Relaxed structures: SrGeN2

Films of SrGeN2 with (001) faces were cut to different thicknesses. Each has the bulk's composition, and bare surfaces. Indices refer to the conventional cell of the ordered crystal (P21/c). The in-plane lattice was held at the bulk's, and all atoms relaxed.

The (001) surface of SrGeN2 (P21/c), 5.2 Å film, relaxed in HSE06:
16
Lattice="5.9744 0 0 0 7.7635 0 0 0 17.4606" pbc="T T F"
Sr 1.025 4.868 6.616
N 3.385 5.314 7.189
N 0.198 7.035 7.21
Ge 5.686 0.992 7.412
N 0.532 2.542 7.615
Ge 4.415 6.582 7.86
N 3.988 0.686 7.965
Sr 3.256 3.035 8.241
Sr 1.799 6.917 9.22
N 1.067 4.568 9.495
Ge 0.64 2.7 9.601
N 4.522 6.424 9.845
Ge 5.343 4.873 10.048
N 1.67 1.432 10.272
N 4.857 3.153 10.25
Sr 4.029 0.986 10.844

The (001) surface of SrGeN2 (P21/c), 5.2 Å film, relaxed in PBEsol:
16
Lattice="5.9134 0 0 0 7.7642 0 0 0 17.4606" pbc="T T F"
Sr 0.993 4.859 6.619
N 3.345 5.293 7.169
N 0.215 7.039 7.191
Ge 5.62 1.001 7.407
N 0.527 2.564 7.615
Ge 4.369 6.569 7.85
N 3.917 0.685 7.99
Sr 3.229 3.047 8.255
Sr 1.774 6.929 9.206
N 1.086 4.567 9.471
Ge 0.634 2.687 9.61
N 4.476 6.446 9.846
Ge 5.296 4.883 10.053
N 1.658 1.411 10.291
N 4.788 3.157 10.27
Sr 4.01 0.977 10.842

The (001) surface of SrGeN2 (P21/c), 5.2 Å film, relaxed in r2SCAN:
16
Lattice="5.9638 0 0 0 7.7918 0 0 0 17.4606" pbc="T T F"
Sr 1 4.877 6.605
N 3.379 5.331 7.167
N 0.197 7.069 7.19
Ge 5.652 0.998 7.4
N 0.513 2.551 7.62
Ge 4.407 6.596 7.85
N 3.959 0.679 7.989
Sr 3.256 3.065 8.258
Sr 1.79 6.961 9.203
N 1.087 4.575 9.472
Ge 0.639 2.701 9.611
N 4.532 6.447 9.841
Ge 5.357 4.894 10.06
N 1.667 1.435 10.294
N 4.849 3.174 10.271
Sr 4.046 0.981 10.856

The (001) surface of SrGeN2 (P21/c), 7.9 Å film, relaxed in HSE06:
24
Lattice="5.9744 0 0 0 7.7635 0 0 0 20.0781" pbc="T T F"
Sr 1.055 4.859 6.612
N 3.375 5.26 7.135
N 0.174 7.023 7.201
Ge 5.58 0.944 7.439
N 0.388 2.537 7.665
Ge 4.431 6.455 7.911
N 3.92 0.607 8.032
Sr 3.363 3.096 8.369
Sr 1.838 7.016 9.177
Ge 0.515 2.805 9.545
N 1.193 4.559 9.639
N 4.558 6.264 9.793
N 1.508 1.499 10.285
N 4.872 3.204 10.439
Ge 5.55 4.958 10.533
Sr 4.228 0.747 10.901
Sr 2.702 4.667 11.709
N 2.146 7.156 12.046
Ge 1.634 1.309 12.167
N 5.678 5.226 12.413
Ge 0.486 6.82 12.639
N 5.891 0.74 12.877
N 2.691 2.504 12.943
Sr 5.01 2.904 13.466

The (001) surface of SrGeN2 (P21/c), 7.9 Å film, relaxed in PBEsol:
24
Lattice="5.9134 0 0 0 7.7642 0 0 0 20.0781" pbc="T T F"
Sr 1.022 4.84 6.628
N 3.346 5.216 7.11
N 0.197 7.015 7.199
Ge 5.521 0.941 7.436
N 0.383 2.552 7.663
Ge 4.381 6.431 7.895
N 3.85 0.598 8.037
Sr 3.33 3.083 8.378
Sr 1.821 7.02 9.181
Ge 0.512 2.798 9.55
N 1.197 4.568 9.608
N 4.475 6.269 9.796
N 1.529 1.495 10.282
N 4.807 3.196 10.47
Ge 5.492 4.966 10.528
Sr 4.183 0.744 10.897
Sr 2.673 4.681 11.7
N 2.154 7.166 12.041
Ge 1.623 1.333 12.183
N 5.621 5.212 12.415
Ge 0.483 6.824 12.642
N 5.806 0.75 12.879
N 2.657 2.549 12.968
Sr 4.982 2.924 13.45

The (001) surface of SrGeN2 (P21/c), 7.9 Å film, relaxed in r2SCAN:
24
Lattice="5.9638 0 0 0 7.7918 0 0 0 20.0781" pbc="T T F"
Sr 1.027 4.864 6.61
N 3.375 5.264 7.111
N 0.178 7.052 7.193
Ge 5.557 0.945 7.43
N 0.377 2.544 7.671
Ge 4.419 6.466 7.895
N 3.894 0.6 8.035
Sr 3.351 3.104 8.37
Sr 1.831 7.05 9.172
Ge 0.511 2.811 9.554
N 1.195 4.574 9.616
N 4.538 6.281 9.785
N 1.517 1.511 10.293
N 4.859 3.218 10.462
Ge 5.544 4.98 10.524
Sr 4.224 0.741 10.906
Sr 2.704 4.688 11.708
N 2.16 7.192 12.043
Ge 1.636 1.326 12.183
N 5.678 5.248 12.407
Ge 0.498 6.847 12.648
N 5.876 0.74 12.885
N 2.68 2.528 12.967
Sr 5.027 2.928 13.468

The (001) surface of SrGeN2 (P21/c), 10.5 Å film, relaxed in HSE06:
32
Lattice="5.9744 0 0 0 7.7635 0 0 0 22.6956" pbc="T T F"
Sr 1.055 4.885 6.595
N 3.368 5.294 7.122
N 0.185 7.046 7.215
Ge 5.592 0.968 7.463
N 0.392 2.566 7.692
Ge 4.435 6.48 7.906
N 3.926 0.638 8.045
Sr 3.366 3.144 8.379
Sr 1.862 6.985 9.198
Ge 0.483 2.832 9.571
N 1.215 4.551 9.68
N 4.547 6.277 9.777
N 1.375 1.428 10.303
N 4.854 3.253 10.467
Ge 5.571 5.023 10.572
Sr 4.33 0.738 10.937
Sr 2.746 4.619 11.759
Ge 1.505 1.141 12.124
N 2.222 7.135 12.229
N 5.702 5.31 12.393
N 2.529 2.395 12.918
N 5.862 0.669 13.015
Ge 0.619 6.714 13.125
Sr 5.214 3.103 13.497
Sr 3.711 7.025 14.317
N 3.15 4.519 14.651
Ge 2.642 2.599 14.789
N 0.71 6.448 15.003
Ge 1.485 4.85 15.233
N 0.917 3.164 15.481
N 3.708 1.412 15.573
Sr 0.047 1.003 16.1

The (001) surface of SrGeN2 (P21/c), 10.5 Å film, relaxed in PBEsol:
32
Lattice="5.9134 0 0 0 7.7642 0 0 0 22.6956" pbc="T T F"
Sr 1.024 4.875 6.607
N 3.34 5.261 7.107
N 0.212 7.044 7.214
Ge 5.538 0.973 7.46
N 0.398 2.588 7.686
Ge 4.389 6.467 7.896
N 3.863 0.638 8.053
Sr 3.325 3.134 8.383
Sr 1.847 6.987 9.206
Ge 0.477 2.832 9.572
N 1.221 4.562 9.66
N 4.475 6.297 9.786
N 1.377 1.419 10.295
N 4.783 3.253 10.484
Ge 5.512 5.035 10.567
Sr 4.279 0.75 10.941
Sr 2.725 4.632 11.755
Ge 1.492 1.153 12.129
N 2.221 7.135 12.212
N 5.628 5.301 12.401
N 2.529 2.415 12.91
N 5.783 0.68 13.036
Ge 0.614 6.714 13.123
Sr 5.157 3.105 13.49
Sr 3.68 7.016 14.313
N 3.142 4.52 14.643
Ge 2.616 2.585 14.8
N 0.693 6.47 15.01
Ge 1.466 4.855 15.235
N 0.879 3.162 15.481
N 3.664 1.378 15.589
Sr 0.067 0.993 16.089

The (001) surface of SrGeN2 (P21/c), 10.5 Å film, relaxed in r2SCAN:
32
Lattice="5.9638 0 0 0 7.7918 0 0 0 22.6956" pbc="T T F"
Sr 1.024 4.894 6.592
N 3.365 5.302 7.103
N 0.187 7.078 7.207
Ge 5.566 0.973 7.451
N 0.382 2.576 7.694
Ge 4.42 6.496 7.893
N 3.899 0.635 8.049
Sr 3.346 3.151 8.373
Sr 1.851 7.02 9.197
Ge 0.474 2.841 9.575
N 1.214 4.566 9.659
N 4.53 6.302 9.772
N 1.374 1.44 10.31
N 4.836 3.27 10.479
Ge 5.561 5.047 10.561
Sr 4.317 0.743 10.942
Sr 2.747 4.639 11.754
Ge 1.503 1.151 12.135
N 2.228 7.166 12.217
N 5.69 5.335 12.386
N 2.534 2.406 12.924
N 5.85 0.671 13.037
Ge 0.626 6.737 13.12
Sr 5.213 3.125 13.499
Sr 3.718 7.046 14.322
N 3.165 4.53 14.647
Ge 2.644 2.601 14.803
N 0.718 6.471 15.001
Ge 1.498 4.869 15.244
N 0.913 3.182 15.488
N 3.699 1.406 15.593
Sr 0.076 0.998 16.103

The (001) surface of SrGeN2 (P21/c), 13.1 Å film, relaxed in HSE06:
40
Lattice="5.9744 0 0 0 7.7635 0 0 0 25.3132" pbc="T T F"
Sr 1.047 4.853 6.595
N 3.359 5.267 7.114
N 0.175 7.02 7.215
Ge 5.582 0.943 7.469
N 0.389 2.537 7.707
Ge 4.425 6.452 7.901
N 3.917 0.611 8.05
Sr 3.365 3.128 8.396
Sr 1.857 6.966 9.188
Ge 0.483 2.801 9.587
N 1.224 4.52 9.694
N 4.535 6.235 9.77
N 1.353 1.386 10.323
N 4.854 3.224 10.48
Ge 5.575 4.996 10.573
Sr 4.339 0.688 10.948
Sr 2.778 4.654 11.768
Ge 1.472 1.112 12.145
N 2.239 7.143 12.264
N 5.685 5.298 12.383
N 2.402 2.465 12.93
N 5.848 0.621 13.049
Ge 0.641 6.651 13.168
Sr 5.309 3.11 13.546
Sr 3.748 7.075 14.365
Ge 2.512 2.768 14.74
N 3.233 4.539 14.833
N 0.76 6.378 14.99
N 3.552 1.528 15.544
N 0.889 3.243 15.619
Ge 1.63 4.962 15.726
Sr 0.256 0.797 16.126
Sr 4.722 4.635 16.917
N 4.171 7.152 17.263
Ge 3.662 1.312 17.412
N 1.724 5.226 17.606
Ge 2.506 6.82 17.844
N 1.938 0.743 18.098
N 4.728 2.496 18.199
Sr 1.066 2.91 18.718

The (001) surface of SrGeN2 (P21/c), 13.1 Å film, relaxed in PBEsol:
40
Lattice="5.9134 0 0 0 7.7642 0 0 0 25.3132" pbc="T T F"
Sr 1.018 4.838 6.605
N 3.331 5.231 7.102
N 0.204 7.014 7.211
Ge 5.532 0.944 7.466
N 0.398 2.555 7.701
Ge 4.383 6.434 7.893
N 3.857 0.607 8.061
Sr 3.328 3.115 8.401
Sr 1.841 6.96 9.192
Ge 0.481 2.795 9.59
N 1.234 4.526 9.676
N 4.469 6.25 9.78
N 1.362 1.371 10.313
N 4.788 3.216 10.498
Ge 5.52 5.001 10.571
Sr 4.284 0.698 10.948
Sr 2.76 4.666 11.767
Ge 1.458 1.117 12.147
N 2.238 7.138 12.253
N 5.612 5.28 12.395
N 2.393 2.485 12.918
N 5.767 0.626 13.061
Ge 0.633 6.647 13.166
Sr 5.244 3.099 13.546
Sr 3.721 7.066 14.366
Ge 2.485 2.763 14.742
N 3.217 4.548 14.815
N 0.729 6.394 15
N 3.536 1.514 15.533
N 0.857 3.239 15.637
Ge 1.611 4.969 15.723
Sr 0.25 0.804 16.121
Sr 4.677 4.649 16.913
N 4.148 7.157 17.252
Ge 3.622 1.33 17.421
N 1.694 5.209 17.612
Ge 2.473 6.82 17.847
N 1.888 0.751 18.102
N 4.674 2.533 18.212
Sr 1.073 2.926 18.708

The (001) surface of SrGeN2 (P21/c), 13.1 Å film, relaxed in r2SCAN:
40
Lattice="5.9638 0 0 0 7.7918 0 0 0 25.3132" pbc="T T F"
Sr 1.015 4.858 6.592
N 3.355 5.272 7.096
N 0.176 7.048 7.205
Ge 5.556 0.945 7.456
N 0.378 2.543 7.708
Ge 4.411 6.464 7.888
N 3.89 0.605 8.054
Sr 3.346 3.132 8.392
Sr 1.842 6.996 9.184
Ge 0.475 2.806 9.591
N 1.223 4.532 9.672
N 4.519 6.256 9.765
N 1.359 1.395 10.326
N 4.836 3.235 10.493
Ge 5.565 5.014 10.563
Sr 4.318 0.692 10.946
Sr 2.775 4.672 11.767
Ge 1.467 1.119 12.152
N 2.242 7.172 12.253
N 5.677 5.315 12.377
N 2.397 2.476 12.936
N 5.831 0.62 13.06
Ge 0.643 6.673 13.161
Sr 5.298 3.12 13.546
Sr 3.755 7.099 14.367
Ge 2.508 2.778 14.75
N 3.237 4.557 14.82
N 0.751 6.397 14.987
N 3.554 1.535 15.548
N 0.887 3.26 15.641
Ge 1.635 4.985 15.722
Sr 0.267 0.796 16.129
Sr 4.727 4.66 16.922
N 4.183 7.187 17.259
Ge 3.663 1.328 17.425
N 1.731 5.249 17.605
Ge 2.517 6.847 17.857
N 1.934 0.744 18.108
N 4.718 2.519 18.217
Sr 1.094 2.934 18.721
